Relaxed structures: Ta5BGe3

One point defect at a time was put into Ta5BGe3: Ge vacancy; C interstitial. The perfect cell has 36 atoms. Its lattice was held, and the atoms relaxed.

Ta5BGe3 (P63/mcm), relaxed in r2SCAN:
{"group": "P6_3/mcm", "cell": {"a": 7.682, "c": 5.334}, "sites": [["B", "2b", 0, 0, 0], ["Ge", "6g", 0, 0.4014, 0.75], ["Ta", "4d", "1/3", "2/3", 0], ["Ta", "6g", 0, 0.2437, 0.25]]}

Ta5BGe3 (P63/mcm), relaxed in PBEsol:
{"group": "P6_3/mcm", "cell": {"a": 7.65, "c": 5.308}, "sites": [["B", "2b", 0, 0, 0], ["Ge", "6g", 0, 0.401, 0.75], ["Ta", "4d", "1/3", "2/3", 0], ["Ta", "6g", 0, 0.244, 0.25]]}

A neutral Ge vacancy in Ta5BGe3 (P63/mcm), 36-atom cell, relaxed in r2SCAN:
{"group": "Amm2", "cell": {"a": 10.667, "b": 13.306, "c": 7.682}, "sites": [["B", "4c", 0.1229, 0, 0.0009], ["B", "4c", 0.3789, 0, 0.9968], ["Ge", "2a", 0, 0, 0.5998], ["Ge", "4c", 0.2591, 0, 0.4047], ["Ge", "4d", 0, 0.2011, 0.2005], ["Ge", "4e", 0.5, 0.1991, 0.1979], ["Ge", "8f", 0.2515, 0.2015, 0.7996], ["Ta", "2a", 0, 0, 0.246], ["Ta", "2b", 0.5, 0, 0.2535], ["Ta", "4c", 0.2478, 0, 0.7583], ["Ta", "4d", 0, 0.1229, 0.878], ["Ta", "4e", 0.5, 0.1221, 0.8719], ["Ta", "8f", 0.1257, 0.1655, 0.4994], ["Ta", "8f", 0.2492, 0.1216, 0.1196], ["Ta", "8f", 0.3772, 0.1637, 0.5024]]}

A neutral Ge vacancy in Ta5BGe3 (P63/mcm), 36-atom cell, relaxed in PBEsol:
{"group": "Amm2", "cell": {"a": 10.617, "b": 13.25, "c": 7.65}, "sites": [["B", "4c", 0.123, 0, 0.9995], ["B", "4c", 0.3788, 0, 0.0023], ["Ge", "2a", 0, 0, 0.3997], ["Ge", "4c", 0.2581, 0, 0.5962], ["Ge", "4d", 0, 0.2009, 0.7997], ["Ge", "4e", 0.5, 0.1989, 0.8026], ["Ge", "8f", 0.2517, 0.2014, 0.2001], ["Ta", "2a", 0, 0, 0.7538], ["Ta", "2b", 0.5, 0, 0.7464], ["Ta", "4c", 0.2485, 0, 0.2422], ["Ta", "4d", 0, 0.123, 0.1222], ["Ta", "4e", 0.5, 0.1218, 0.1288], ["Ta", "8f", 0.1258, 0.1656, 0.5005], ["Ta", "8f", 0.2491, 0.1218, 0.8801], ["Ta", "8f", 0.3773, 0.1635, 0.4975]]}

A neutral C interstitial in Ta5BGe3 (P63/mcm), 36-atom cell, relaxed in r2SCAN:
37
Lattice="7.6821 0 0 -3.8411 6.6529 0 0 0 10.6674" pbc="T T T"
Ge -2.181 3.872 0.999
Ta 2.775 5.067 1.044
Ta 6.797 1.511 1.328
Ge 1.559 2.598 1.324
Ta -1.999 6.537 1.277
Ge 4.562 0.067 1.365
C 4.404 4.89 2.327
Ta 3.905 2.47 2.616
Ta 0.094 4.428 2.642
B 3.857 6.364 2.68
Ge 3.148 0.032 3.906
Ge -1.463 2.63 3.941
Ta 0.965 1.518 4.003
Ta 2.024 6.611 4.045
Ge 2.281 3.966 4.111
Ta -2.799 5.024 4.337
Ta 3.906 2.198 5.293
Ta -0.019 4.433 5.319
B 0.025 0.022 5.461
Ge 1.57 2.66 6.598
Ge 0.784 6.622 6.632
Ta 1.942 0.019 6.731
Ta -0.919 1.637 6.66
Ge -2.279 3.949 6.733
Ta 2.915 4.997 6.707
Ta 3.855 2.171 7.95
B 0.026 0.007 7.954
Ta 0.021 4.408 7.978
Ta 5.815 -0.001 9.233
Ge 2.316 3.945 9.24
Ta 4.796 4.992 9.234
Ta 0.961 1.61 9.307
Ge -1.511 2.628 9.297
Ge -0.73 6.611 9.313
B -3.822 6.647 10.539
Ta 3.824 2.186 10.592
Ta 0.068 4.413 10.632

A neutral C interstitial in Ta5BGe3 (P63/mcm), 36-atom cell, relaxed in PBEsol:
37
Lattice="7.6496 0 0 -3.8248 6.6248 0 0 0 10.6168" pbc="T T T"
Ge -2.164 3.849 0.992
Ta 2.756 5.04 1.046
Ta 6.769 1.501 1.325
Ge 1.551 2.581 1.32
Ta -1.993 6.503 1.277
Ge 4.541 0.067 1.361
C 4.382 4.857 2.319
Ta 3.893 2.474 2.602
Ta 0.086 4.41 2.625
B 3.838 6.338 2.673
Ge 3.135 0.035 3.889
Ge -1.457 2.62 3.925
Ta 0.961 1.518 3.98
Ta 2.01 6.589 4.026
Ge 2.275 3.959 4.081
Ta -2.777 5.002 4.315
Ta 3.887 2.192 5.268
Ta -0.016 4.414 5.293
B 0.025 0.022 5.431
Ta -0.915 1.634 6.627
Ge 1.562 2.645 6.566
Ge 0.785 6.597 6.6
Ta 1.934 0.018 6.697
Ge -2.271 3.936 6.703
Ta 2.902 4.976 6.672
B 0.026 0.008 7.919
Ta 3.839 2.16 7.912
Ta 0.022 4.39 7.937
Ge -1.502 2.613 9.248
Ge 2.31 3.931 9.193
Ta 4.776 4.969 9.194
Ta 1.962 6.623 9.193
Ta 0.96 1.605 9.265
Ge -0.733 6.581 9.271
Ta 3.807 2.175 10.542
B -3.808 6.615 10.491
Ta 0.073 4.392 10.578
